Crystal record: MgHg3S3O (P3m1)

This crystal was modelled from MgZn3O4 (P3m1; itself made from ZnO by substitution) by replacing Zn by Hg, then replacing 75% of the O by S in an ordered pattern.

Method
Structure relaxed by PBEsol in our DFT code. Also run on that structure: the hybrid PBE0 (VASP). Relaxed separately: the machine-learned potential MACE-MPA-0.

Computing times, on virtual CPUs of a shared Intel Xeon (Granite Rapids) server
Method | k-points | One run
PBEsol (our DFT code) | 7×7×2 | 68 s on 1 CPU
PBE0 (VASP) | 4×4×1 | not given
MACE-MPA-0 | n/a | 3.5 s on 1 CPU
One run is the wall time to compute the 8-atom cell from scratch, at fixed geometry with those k-points, plus any analysis of its bands, orbitals and charges, which differs between methods.

Spin-orbit coupling is left out of the properties listed below, though the crystal holds Hg. The formation energy's elemental references include the S8 molecule. A review of the runs doubts the band gap from PBE0 (VASP), as the k-mesh, or the interpolation on it, may be too coarse.

Structure
The crystal is trigonal (P3m1). Its primitive cell in extended XYZ format, in Å:
8
Lattice="4.0135 0 0 -2.0067 3.4758 0 0 0 12.7798" pbc="T T T"
S 2.007 1.159 5.939
S 0 2.317 2.43
S 2.007 1.159 11.721
O 0 2.317 8.677
Mg 0 2.317 6.747
Hg 2.007 1.159 3.428
Hg 0 2.317 12.695
Hg 2.007 1.159 9.203

Mg has 1 O at 1.93 and 3 S at 2.45 Å.

Stability
At 0 K, PBEsol finds no imaginary vibration at the zone centre. Its PBEsol energy of mixing from MgHg3O4 and MgHg3S4 in the P3m1 structure is +13 meV/atom.

Properties
Property | PBEsol | PBE0 | MACE-MPA-0
Band gap (eV) | 0.00 | 0.56 | n/a
Formation energy (eV/atom) | −0.559 | n/a | −0.545
Volume per atom (Å³) | 22.28 | n/a | 23.62
Bulk modulus (GPa) | 64 | n/a | 55

It has no band gap in PBEsol.